Relaxed structures: BiTaSe4

In BiTaSe4, every Bi atom was replaced by In or Sb. Each began in the structure of BiTaSe4, and the atoms and the lattice relaxed within its symmetry.

InTaSe4 (Cmmm), held on the lattice of BiTaSe4, relaxed in PBEsol (GPAW):
{"group": "Cmmm", "cell": {"a": 9.265, "b": 9.358, "c": 3.807}, "sites": [["In", "2a", 0, 0, 0], ["Se", "4h", 0.21, 0, 0.5], ["Se", "4i", 0, 0.3157, 0], ["Ta", "2c", 0, 0.5, 0.5]]}
